Relaxed structures: Zr5Zn2Sn

One point defect at a time was put into Zr5Zn2Sn: Zn vacancy (site 1 of 2); Sn vacancy. The perfect cell has 32 atoms. Its lattice was held, and the atoms relaxed.

A neutral Zn vacancy (site 1 of 2) in Zr5Zn2Sn (Fmmm), 32-atom cell, relaxed in PBEsol:
{"group": "Amm2", "cell": {"a": 10.143, "b": 12.567, "c": 10.147}, "sites": [["Sn", "8f", 0.2499, 0.2496, 0.9986], ["Zn", "2a", 0, 0, 0.1161], ["Zn", "2a", 0, 0, 0.3749], ["Zn", "2b", 0.5, 0, 0.5906], ["Zn", "4c", 0.1279, 0, 0.7548], ["Zn", "4c", 0.3746, 0, 0.2537], ["Zr", "4c", 0.2418, 0, 0.4945], ["Zr", "4c", 0.2661, 0, 0.004], ["Zr", "4d", 0, 0.1508, 0.9135], ["Zr", "4d", 0, 0.1547, 0.5966], ["Zr", "4e", 0.5, 0.1629, 0.4007], ["Zr", "4e", 0.5, 0.1671, 0.1151], ["Zr", "8f", 0.1634, 0.1527, 0.2468], ["Zr", "8f", 0.3425, 0.1367, 0.7474]]}

A neutral Sn vacancy in Zr5Zn2Sn (Fmmm), 32-atom cell, relaxed in PBEsol:
{"group": "C222", "cell": {"a": 10.147, "b": 12.567, "c": 10.143}, "sites": [["Sn", "2a", 0, 0, 0], ["Sn", "2b", 0, 0.5, 0], ["Sn", "2d", 0, 0, 0.5], ["Zn", "4k", 0.25, 0.25, 0.112], ["Zn", "4k", 0.25, 0.25, 0.3907], ["Zn", "8l", 0.1261, 0.2473, 0.7469], ["Zr", "4g", 0, 0.2517, 0], ["Zr", "4h", 0, 0.2475, 0.5], ["Zr", "8l", 0.0786, 0.3949, 0.2532], ["Zr", "8l", 0.0865, 0.1042, 0.2508], ["Zr", "8l", 0.2396, 0.4138, 0.5981], ["Zr", "8l", 0.2493, 0.4094, 0.8951]]}
